Tl2HSBr (P4mm)

Tl2HSBr was modelled from Tl2HSI (P4mm) by replacing I by Br.

Method
r2SCAN: meta-GGA DFT (our DFT code), gave the structure
HSE06: hybrid DFT (VASP), relaxed for itself
PBEsol: plane-wave DFT (our DFT code), relaxed for itself

Computing times, on virtual CPUs of a shared AMD EPYC server
Method | k-points | One run
r2SCAN (our DFT code) | 4×4×6 | 19 s on 1 CPU
PBEsol (our DFT code) | 4×4×6 | 11 s on 1 CPU
r2SCAN+SOC (our DFT code) | 4×4×6 | 31 s on 1 CPU
HSE06 (VASP) | 3×3×4 | not given
RPA@r2SCAN (VASP) | n/a | not given
One run is the wall time to compute the 5-atom cell from scratch, at fixed geometry with those k-points, plus any analysis of its bands, orbitals and charges, which differs between methods. Semilocal runs correct the energies, forces and stresses of HSE06 (VASP) for a coarse k-mesh, and a single run's time leaves them out. The RPA's time for a cell covers about twenty starts of its program, on the primitive cell and several k-meshes, which count as one run.

A machine-learned potential finds that this structure, once disturbed, distorts and gains at least 21 meV per atom. Spin-orbit coupling is left out of the properties listed below, though the crystal holds Tl. The formation energy's elemental references include the Br2 molecule and the S8 molecule. The HSE06 k-mesh is coarse, which can put its gap about 0.05 eV off.

Structure
data_Tl2HSBr
_symmetry_space_group_name_H-M 'P4mm'
_symmetry_Int_Tables_number 99
_cell_length_a 5.795
_cell_length_b 5.795
_cell_length_c 3.946
_cell_angle_alpha 90
_cell_angle_beta 90
_cell_angle_gamma 90
loop_
_atom_site_label
_atom_site_fract_x
_atom_site_fract_y
_atom_site_fract_z
H1 0 0 0.387
S1 0 0 0.7277
Br1 0.5 0.5 0.5944
Tl1 0 0.5 0.0379

Properties
Band gap (eV): r2SCAN gives 1.58, HSE06 gives 2.00, PBEsol gives 0.90
Formation energy (eV/atom): r2SCAN gives −0.591, HSE06 gives −0.517, PBEsol gives −0.467
Volume per atom (Å³): r2SCAN gives 26.50, HSE06 gives 27.94, PBEsol gives 24.75
Harmonic-mean electron mass (m_e): r2SCAN gives 0.294, HSE06 gives 0.325, PBEsol gives 0.252
Harmonic-mean hole mass (m_e): r2SCAN gives 0.40, HSE06 gives 0.41, PBEsol gives 0.29

In r2SCAN the gap is indirect; the valence edge is mainly S p and Tl s; the conduction edge is mainly Tl p. The cohesive energies that follow leave out zero-point motion and spin-orbit coupling. Auxiliary-field quantum Monte Carlo (AFQMC, in our DFT code with VASP) gives a cohesive energy of 2.83 ± 0.09 eV/atom at the r2SCAN geometry, while PBEsol gives 2.83, r2SCAN gives 2.70, Hartree-Fock gives 1.60 and the RPA on Hartree-Fock's orbitals gives 2.55.

Stability
At 0 K, r2SCAN finds it unstable, with imaginary vibration at the zone centre (down to 147i cm⁻¹). The RPA's numerical error is about 5 meV per atom in a crystal with a clear gap and 15 in one without, or at times three times that, so it doesn't resolve smaller differences. In RPA@r2SCAN (VASP), at the r2SCAN geometry, this crystal's formation energy from the elements is −0.593 eV/atom.